Relaxed structures: ZrNbN2

The crystal structure of ZrNbN2 was changed from P3m1 to I41/amd or P4/mmm. The composition was held, and the atoms and the lattice relaxed within each structure's symmetry.

ZrNbN2 (P4/mmm), unstable to distortion according to a learned potential, relaxed in LDA (VASP):
{"group": "P4/mmm", "cell": {"a": 3.142, "c": 4.441}, "sites": [["N", "1b", 0, 0, 0.5], ["N", "1c", 0.5, 0.5, 0], ["Nb", "1d", 0.5, 0.5, 0.5], ["Zr", "1a", 0, 0, 0]]}
